Relaxed structures: TiNbCo4Al2

Biaxial strain was applied to TiNbCo4Al2 in the (001) plane. Positive strain is tensile. The atoms and the rest of the lattice relaxed, so that the only stress is the imposed one.

TiNbCo4Al2 (P-4m2), -1% biaxial strain in the (001) plane, relaxed in PBE (Quantum ESPRESSO):
{"group": "P-4m2", "cell": {"a": 3.529, "c": 8.195}, "sites": [["Al", "2g", 0, 0.5, 0.7442], ["Co", "1b", 0.5, 0.5, 0], ["Co", "1c", 0.5, 0.5, 0.5], ["Co", "2g", 0, 0.5, 0.2491], ["Nb", "1a", 0, 0, 0], ["Ti", "1d", 0, 0, 0.5]]}

TiNbCo4Al2 (P-4m2), -0.5% biaxial strain in the (001) plane, relaxed in PBE (Quantum ESPRESSO):
{"group": "P-4m2", "cell": {"a": 3.547, "c": 8.152}, "sites": [["Al", "2g", 0, 0.5, 0.7443], ["Co", "1b", 0.5, 0.5, 0], ["Co", "1c", 0.5, 0.5, 0.5], ["Co", "2g", 0, 0.5, 0.2492], ["Nb", "1a", 0, 0, 0], ["Ti", "1d", 0, 0, 0.5]]}

TiNbCo4Al2 (P-4m2), +0.5% biaxial strain in the (001) plane, relaxed in PBE (Quantum ESPRESSO):
{"group": "P-4m2", "cell": {"a": 3.582, "c": 8.065}, "sites": [["Al", "2g", 0, 0.5, 0.7445], ["Co", "1b", 0.5, 0.5, 0], ["Co", "1c", 0.5, 0.5, 0.5], ["Co", "2g", 0, 0.5, 0.2493], ["Nb", "1a", 0, 0, 0], ["Ti", "1d", 0, 0, 0.5]]}

TiNbCo4Al2 (P-4m2), +1% biaxial strain in the (001) plane, relaxed in PBE (Quantum ESPRESSO):
{"group": "P-4m2", "cell": {"a": 3.6, "c": 8.021}, "sites": [["Al", "2g", 0, 0.5, 0.7446], ["Co", "1b", 0.5, 0.5, 0], ["Co", "1c", 0.5, 0.5, 0.5], ["Co", "2g", 0, 0.5, 0.2494], ["Nb", "1a", 0, 0, 0], ["Ti", "1d", 0, 0, 0.5]]}

TiNbCo4Al2 (P-4m2), +1% biaxial strain in the (001) plane, other dimensions held, relaxed in PBE (Quantum ESPRESSO):
{"group": "P-4m2", "cell": {"a": 3.6, "c": 8.109}, "sites": [["Al", "2g", 0, 0.5, 0.7447], ["Co", "1b", 0.5, 0.5, 0], ["Co", "1c", 0.5, 0.5, 0.5], ["Co", "2g", 0, 0.5, 0.249], ["Nb", "1a", 0, 0, 0], ["Ti", "1d", 0, 0, 0.5]]}
